Crystal record: V2Ir3Mg (P4/mmm)

V2Ir3Mg was modelled from V2Ir3Al (P4/mmm) by replacing Al by Mg.

Structure relaxed by r2SCAN in our DFT code. Relaxed separately: PBEsol (our DFT code).

Computing times, on virtual CPUs of a shared AMD EPYC server
Method | k-points | One run
r2SCAN (our DFT code) | 13×13×4 | 30 s on 1 CPU
PBEsol (our DFT code) | 13×13×4 | 28 s on 1 CPU
LAK (VASP) | 13×13×4 | not given
TM (VASP) | 13×13×4 | not given
HSE06 (our DFT code) | 11×11×3 | 50 s on 4 CPUs
PBEsol+DMFT (w2dynamics) | 16×16×4 | not given
One run is the wall time to compute the 6-atom cell from scratch, at fixed geometry with those k-points, plus any analysis of its bands, orbitals and charges, which differs between methods. DMFT's k-points and times are for primitive cells, which can have fewer atoms, and one run covers its bands and all the iterations of its loop.

The plasma energy is the unscreened one, from the bands' slopes on the Fermi surface, which was sampled on a fine grid of its own, and not on the k-mesh. It is not the plasmon's energy, which is shifted by transitions between bands. Among metals that have been measured, Drude fits to optical data mostly come within 10% of such values for simple and noble metals. They are up to about 40% lower for transition metals and their compounds, and lower still for strongly correlated ones. The mean over directions is a root mean square. Spin-orbit coupling can matter with Ir: in tests on metals with 5d elements, it lowered the plasma energy by 5% typically and 17% at most. The product ρλ of resistivity and mean free path follows from the Fermi surface alone, which was sampled on a fine grid of its own, and not on the k-mesh. It assumes one mean free path λ for all electrons, and gives neither ρ nor λ by itself. The smaller it is, the less resistivity a thin film's or wire's surfaces add. As a guide to real films it is rough: among metals that have been measured, fits to resistivity against thickness match it for some, and are larger for most, at times tenfold. The mean over directions is a harmonic one, and can be far from the value in any one direction: here the values in the basal plane and along c differ by a factor of up to 2.0. Spin-orbit coupling can matter with Ir: in tests on W and Pt, it raised ρλ by 10 to 25%.

The crystal is tetragonal (P4/mmm). Its primitive cell in extended XYZ format, in Å:
6
Lattice="2.8375 0 0 0 2.8375 0 0 0 10.5495" pbc="T T T"
Mg 0 0 5.275
V 0 0 1.777
V 0 0 8.772
Ir 1.419 1.419 0
Ir 1.419 1.419 3.354
Ir 1.419 1.419 7.196

Property | r2SCAN | PBEsol
Formation energy (eV/atom) | −0.528 | −0.455
Volume per atom (Å³) | 14.16 | 13.99
Drude plasma energy (mean over directions), in eV | 5.52 | 5.74
Resistivity times mean free path, ρλ (mean over directions), in 10⁻¹⁶ Ω m² | 8.05 | 7.50

It has no band gap in r2SCAN, and the states at the Fermi level are mainly V d and Ir d. It has none in HSE06 either. Local-orbital optB88-vdW in the program CP2K has no result, as it failed a test of convergence. Dynamical mean-field theory (PBEsol+DMFT in w2dynamics; U = 4.9 eV and J = 0.64 eV on V d) describes the paramagnet at 600 K. Such results depend on U and J. The paramagnet is a Fermi liquid. It has a mass enhancement of 1.3 and no large unscreened d moment.

At 0 K, PBEsol finds an imaginary vibration in a supercell of 300 atoms, which may only come from too few k-points.